Computed properties of Pb2FeBiO6 (Fm-3m)

The starting structure is that of Sr2RuFeO6 (Fm-3m), with Ru replaced by Bi and Sr replaced by Pb.

How was it computed?
Structure relaxed by PBEsol in the program VASP. Also run on that structure: local-orbital LDA+U (GPAW; U = 4.0 eV on Fe 3d). Relaxed separately: the machine-learned potential MACE-MPA-0.

Computing times, on virtual CPUs of a shared server
Method | k-points | One run
PBEsol (VASP) | 6×6×6 | not given
LDA+U (GPAW) | 6×6×6 | 8 min on 2 CPUs
TPSS (VASP) | 6×6×6 | not given
MACE-MPA-0 | n/a | under 1 s on 1 CPU
One run is the wall time to compute the 10-atom cell from scratch, at fixed geometry with those k-points, plus any analysis of its bands, orbitals and charges, which differs between methods.

A machine-learned potential finds that this structure, once disturbed, distorts and gains at least 47 meV per atom. The density of states is a broadened average over interpolated bands, and can be 20% or more from the value at the Fermi level itself. The orbitals' densities at the program's own Fermi level add up to more than the PBEsol density of states. Two such values in three are over 10% too low, and some by half. PBEsol often misses the gap of magnetic compounds like this one. Bulk Pb2FeBiO6 was computed with parallel spins. At its relaxed geometry under PBEsol, one antiparallel start ends about 45 meV per magnetic atom lower, so the moment, gap and stability given are not the ground state's. A review of the runs doubts the spin moment per atom from PBEsol (VASP) and TPSS (VASP), as the k-mesh, or the interpolation on it, may be too coarse.

Where are the atoms?
The crystal is cubic, Fm-3m (No. 225), with a = 8.136 Å. Its sites are O 24e (0, 0, 0.228); Fe 4a (0, 0, 0); Pb 8c (1/4, 1/4, 1/4); Bi 4b (0, 0, 1/2).

What does the calculation predict?
Formation energy (eV/atom): PBEsol gives −1.101
Spin moment per atom (μB): PBEsol gives 0.29, LDA+U gives 0.34
Volume per atom (Å³): PBEsol gives 13.47, MACE-MPA-0 gives 14.11
Density of states at E_F (states/eV per atom): PBEsol gives 0.19, LDA+U gives 0.19

It has no band gap in PBEsol, and the states at the Fermi level are mainly Fe d and O p.

What is known of its stability?
At 0 K, MACE-MPA-0 finds it unstable, with imaginary vibration at the zone centre (down to 189i cm⁻¹).